Relaxed structures: Pb4CdS2Se3

In Pb4CdS2Se3, a fraction x of the S atoms was replaced by Te. Every composition used one cell of 20 atoms with 4 of these sites, and the atoms and the lattice relaxed.

Pb4CdS2Se3 (Cm), relaxed in PBEsol (VASP):
{"group": "Cm", "cell": {"a": 7.261, "b": 4.195, "c": 17.245, "beta": 98.09}, "sites": [["Cd", "2a", 0.0988, 0.5, 0.7969], ["Pb", "2a", 0.2062, 0, 0.6162], ["Pb", "2a", 0.3028, 0.5, 0.4033], ["Pb", "2a", 0.3952, 0, 0.1897], ["Pb", "2a", 0.4964, 0.5, 0.9926], ["S", "2a", 0.1982, 0.5, 0.0921], ["S", "2a", 0.4046, 0.5, 0.7164], ["Se", "2a", 0.0027, 0.5, 0.5101], ["Se", "2a", 0.0991, 0, 0.2972], ["Se", "2a", 0.2958, 0, 0.8853]]}

Pb4CdTe2Se3 (Cm), relaxed in PBEsol (VASP):
{"group": "Cm", "cell": {"a": 7.537, "b": 4.359, "c": 17.854, "beta": 98.13}, "sites": [["Cd", "2a", 0.1013, 0.5, 0.8043], ["Pb", "2a", 0.2007, 0, 0.599], ["Pb", "2a", 0.3028, 0.5, 0.4037], ["Pb", "2a", 0.4001, 0, 0.2072], ["Pb", "2a", 0.4942, 0.5, 0.9853], ["Se", "2a", 0.102, 0, 0.305], ["Se", "2a", 0.2965, 0, 0.8863], ["Se", "2a", 0.4998, 0, 0.5015], ["Te", "2a", 0.1994, 0.5, 0.0961], ["Te", "2a", 0.4031, 0.5, 0.7115]]}
